Relaxed structures: Li2O

In Li2O, every Li atom was replaced by Na, K or Rb. Each began in the structure of Li2O, and the atoms and the lattice relaxed within its symmetry.

Li2O (P42/mnm), relaxed in LDA (GPAW):
{"group": "P4_2/mnm", "cell": {"a": 4.268, "c": 3.053}, "sites": [["Li", "4f", 0.1882, 0.8118, 0.5], ["O", "2a", 0, 0, 0]]}

Li2O (P42/mnm), relaxed in OFR2 (VASP):
{"group": "P4_2/mnm", "cell": {"a": 4.284, "c": 3.065}, "sites": [["Li", "4f", 0.1895, 0.8105, 0.5], ["O", "2a", 0, 0, 0]]}

Li2O (P42/mnm), relaxed in ωB97X (VASP):
{"group": "P4_2/mnm", "cell": {"a": 4.3, "c": 3.083}, "sites": [["Li", "4f", 0.1879, 0.8121, 0.5], ["O", "2a", 0, 0, 0]]}

Na2O (P42/mnm), relaxed in LDA (GPAW):
{"group": "P4_2/mnm", "cell": {"a": 5.121, "c": 3.574}, "sites": [["Na", "4f", 0.1906, 0.8094, 0.5], ["O", "2a", 0, 0, 0]]}

Na2O (P42/mnm), relaxed in OFR2 (VASP):
{"group": "P4_2/mnm", "cell": {"a": 5.163, "c": 3.614}, "sites": [["Na", "4f", 0.1903, 0.8097, 0.5], ["O", "2a", 0, 0, 0]]}

Na2O (P42/mnm), relaxed in ωB97X (VASP):
{"group": "P4_2/mnm", "cell": {"a": 5.226, "c": 3.667}, "sites": [["Na", "4f", 0.1899, 0.8101, 0.5], ["O", "2a", 0, 0, 0]]}

K2O (P42/mnm), relaxed in OFR2 (VASP):
{"group": "P4_2/mnm", "cell": {"a": 6.018, "c": 4.181}, "sites": [["K", "4f", 0.1888, 0.8112, 0.5], ["O", "2a", 0, 0, 0]]}

K2O (P42/mnm), relaxed in ωB97X (VASP):
{"group": "P4_2/mnm", "cell": {"a": 6.062, "c": 4.231}, "sites": [["K", "4f", 0.1891, 0.8109, 0.5], ["O", "2a", 0, 0, 0]]}

K2O (P42/mnm), relaxed in LDA (SIESTA):
{"group": "P4_2/mnm", "cell": {"a": 5.895, "c": 4.096}, "sites": [["K", "4f", 0.1886, 0.8114, 0.5], ["O", "2a", 0, 0, 0]]}

Rb2O (P42/mnm), relaxed in PBEsol (VASP):
{"group": "P4_2/mnm", "cell": {"a": 6.425, "c": 4.33}, "sites": [["O", "2a", 0, 0, 0], ["Rb", "4f", 0.1884, 0.8116, 0.5]]}

Rb2O (P42/mnm), relaxed in r2SCAN (VASP):
{"group": "P4_2/mnm", "cell": {"a": 6.431, "c": 4.401}, "sites": [["O", "2a", 0, 0, 0], ["Rb", "4f", 0.1887, 0.8113, 0.5]]}

Rb2O (P42/mnm), relaxed in OFR2 (VASP):
{"group": "P4_2/mnm", "cell": {"a": 6.393, "c": 4.363}, "sites": [["O", "2a", 0, 0, 0], ["Rb", "4f", 0.1886, 0.8114, 0.5]]}

Rb2O (P42/mnm), relaxed in ωB97X (VASP):
{"group": "P4_2/mnm", "cell": {"a": 6.398, "c": 4.438}, "sites": [["O", "2a", 0, 0, 0], ["Rb", "4f", 0.1897, 0.8104, 0.5]]}

Rb2O (P42/mnm), relaxed in LDA (SIESTA):
{"group": "P4_2/mnm", "cell": {"a": 6.239, "c": 4.288}, "sites": [["O", "2a", 0, 0, 0], ["Rb", "4f", 0.1886, 0.8114, 0.5]]}
